Relaxed structures: GeO2

In GeO2, one Ge atom in 8 was replaced by Mo or Ru. All runs used one cell of 24 atoms, in which the atoms and the lattice relaxed.

Mo substituting for Ge in GeO2 (P42/mnm), 1 in 8, spin-polarized, relaxed in HSE06:
{"group": "Immm", "cell": {"a": 6.265, "b": 6.293, "c": 11.615}, "sites": [["Ge", "2c", 0, 0, 0.5], ["Ge", "4i", 0, 0, 0.2533], ["Ge", "4j", 0, 0.5, 0.1265], ["Ge", "4j", 0, 0.5, 0.3731], ["Mo", "2a", 0, 0, 0], ["O", "4g", 0, 0.3119, 0], ["O", "4h", 0, 0.3085, 0.5], ["O", "8l", 0, 0.3057, 0.2486], ["O", "8m", 0.1932, 0, 0.3769], ["O", "8m", 0.2, 0, 0.1336]]}

Mo substituting for Ge in GeO2 (P42/mnm), 1 in 8, spin-polarized, relaxed in r2SCAN:
{"group": "Immm", "cell": {"a": 6.271, "b": 6.302, "c": 11.654}, "sites": [["Ge", "2c", 0, 0, 0.5], ["Ge", "4i", 0, 0, 0.2534], ["Ge", "4j", 0, 0.5, 0.1265], ["Ge", "4j", 0, 0.5, 0.3731], ["Mo", "2a", 0, 0, 0], ["O", "4g", 0, 0.312, 0], ["O", "4h", 0, 0.3082, 0.5], ["O", "8l", 0, 0.3053, 0.2486], ["O", "8m", 0.1935, 0, 0.3769], ["O", "8m", 0.2004, 0, 0.1339]]}

Mo substituting for Ge in GeO2 (P42/mnm), 1 in 8, spin-polarized, relaxed in r2SCAN+D3(BJ):
{"group": "Immm", "cell": {"a": 6.253, "b": 6.285, "c": 11.638}, "sites": [["Ge", "2c", 0, 0, 0.5], ["Ge", "4i", 0, 0, 0.2534], ["Ge", "4j", 0, 0.5, 0.1265], ["Ge", "4j", 0, 0.5, 0.3731], ["Mo", "2a", 0, 0, 0], ["O", "4g", 0, 0.312, 0], ["O", "4h", 0, 0.308, 0.5], ["O", "8l", 0, 0.3051, 0.2486], ["O", "8m", 0.1937, 0, 0.3769], ["O", "8m", 0.2006, 0, 0.1339]]}

Ru substituting for Ge in GeO2 (P42/mnm), 1 in 8, spin-polarized, relaxed in HSE06:
{"group": "Immm", "cell": {"a": 6.236, "b": 6.263, "c": 11.59}, "sites": [["Ge", "2c", 0, 0, 0.5], ["Ge", "4i", 0, 0, 0.2526], ["Ge", "4j", 0, 0.5, 0.1265], ["Ge", "4j", 0, 0.5, 0.3744], ["O", "4g", 0, 0.3106, 0], ["O", "4h", 0, 0.3076, 0.5], ["O", "8l", 0, 0.3062, 0.2495], ["O", "8m", 0.1936, 0, 0.3764], ["O", "8m", 0.1968, 0, 0.1312], ["Ru", "2a", 0, 0, 0]]}

Ru substituting for Ge in GeO2 (P42/mnm), 1 in 8, spin-polarized, relaxed in PBEsol:
{"group": "Immm", "cell": {"a": 6.262, "b": 6.288, "c": 11.68}, "sites": [["Ge", "2c", 0, 0, 0.5], ["Ge", "4i", 0, 0, 0.2526], ["Ge", "4j", 0, 0.5, 0.1263], ["Ge", "4j", 0, 0.5, 0.3745], ["O", "4g", 0, 0.3102, 0], ["O", "4h", 0, 0.3074, 0.5], ["O", "8l", 0, 0.3063, 0.2495], ["O", "8m", 0.1937, 0, 0.3764], ["O", "8m", 0.1961, 0, 0.1304], ["Ru", "2a", 0, 0, 0]]}

Ru substituting for Ge in GeO2 (P42/mnm), 1 in 8, spin-polarized, relaxed in r2SCAN:
{"group": "Immm", "cell": {"a": 6.242, "b": 6.272, "c": 11.629}, "sites": [["Ge", "2c", 0, 0, 0.5], ["Ge", "4i", 0, 0, 0.2528], ["Ge", "4j", 0, 0.5, 0.1266], ["Ge", "4j", 0, 0.5, 0.3744], ["O", "4g", 0, 0.3111, 0], ["O", "4h", 0, 0.3074, 0.5], ["O", "8l", 0, 0.3059, 0.2494], ["O", "8m", 0.1939, 0, 0.3764], ["O", "8m", 0.1973, 0, 0.1316], ["Ru", "2a", 0, 0, 0]]}

Ru substituting for Ge in GeO2 (P42/mnm), 1 in 8, spin-polarized, relaxed in r2SCAN+D3(BJ):
{"group": "Immm", "cell": {"a": 6.225, "b": 6.255, "c": 11.614}, "sites": [["Ge", "2c", 0, 0, 0.5], ["Ge", "4i", 0, 0, 0.2528], ["Ge", "4j", 0, 0.5, 0.1266], ["Ge", "4j", 0, 0.5, 0.3744], ["O", "4g", 0, 0.3111, 0], ["O", "4h", 0, 0.3071, 0.5], ["O", "8l", 0, 0.3057, 0.2494], ["O", "8m", 0.1941, 0, 0.3764], ["O", "8m", 0.1976, 0, 0.1317], ["Ru", "2a", 0, 0, 0]]}
